Computed properties of MgZn7SSe7 (P3m1)

MgZn7SSe7 was derived from MgCd7SSe7 (P3m1; itself made from CdSe by substitution) by replacing Cd by Zn.

r2SCAN: meta-GGA DFT (our DFT code), gave the structure
HSE06: hybrid DFT (VASP), at the r2SCAN geometry

Computing times, on virtual CPUs of a shared AMD EPYC server
Method | k-points | One run
r2SCAN (our DFT code) | 7×7×1 | 89 s on 1 CPU
r2SCAN+rVV10 (our DFT code) | 7×7×1 | 40 s on 1 CPU
HLE17 (VASP) | 7×7×1 | not given
HSE06 (VASP) | 4×4×1 | not given
HSEsol+SOC (our DFT code) | 4×4×1 | 3.6 min on 8 CPUs
One run is the wall time to compute the 16-atom cell from scratch, at fixed geometry with those k-points, plus any analysis of its bands, orbitals and charges, which differs between methods.

The formation energy's elemental references include the S8 molecule. For the thermal conductivity, force constants were fitted to randomly displaced supercells, with k-meshes of their own, for the phonons' Boltzmann equation with three-phonon, four-phonon and isotope scattering. The crystal is perfect, ordered and at its 0 K volume, and conduction and scattering by electrons are left out. With r2SCAN or PBEsol, half of about 90 measured crystals came within a fifth and nine in ten within a factor of 2, not counting the softest and most anharmonic, for which no value is given. A random alloy can conduct several times less than an ordered one, and tens of times less if its masses differ widely. A learned potential lacks long-range dipole forces, and is typically 10 to 25% from DFT.

The crystal is trigonal (P3m1). Its primitive cell in POSCAR format:
MgZn7SSe7
1.0
3.998 0 0
-1.999 3.4624 0
0 0 26.3149
Mg S Se Zn
1 1 7 7
Direct
0 0 0.1283
0.6667 0.3333 0.3476
0 0 0.2263
0.6667 0.3333 0.0912
0 0 0.4671
0 0 0.7168
0.6667 0.3333 0.592
0 0 0.9666
0.6667 0.3333 0.8417
0.6667 0.3333 0.2588
0 0 0.3735
0.6667 0.3333 0.4986
0 0 0.6235
0.6667 0.3333 0.7484
0 0 0.8733
0.6667 0.3333 0.9981

At 0 K, r2SCAN finds no imaginary vibration at the zone centre, though PBEsol in our DFT code finds a vibration that is very soft or unstable.

Band gap (eV): r2SCAN gives 1.98, HSE06 gives 2.54
Formation energy (eV/atom): r2SCAN gives −0.927
Volume per atom (Å³): r2SCAN gives 22.77
Mean lattice thermal conductivity at 300 K (W/(m K)): r2SCAN gives 12.01

In r2SCAN the gap is direct; the valence edge is mainly Se p; the conduction edge is mainly Zn s and Se s. PBEsol in our DFT code disagrees on the band gap, giving 1.34 eV.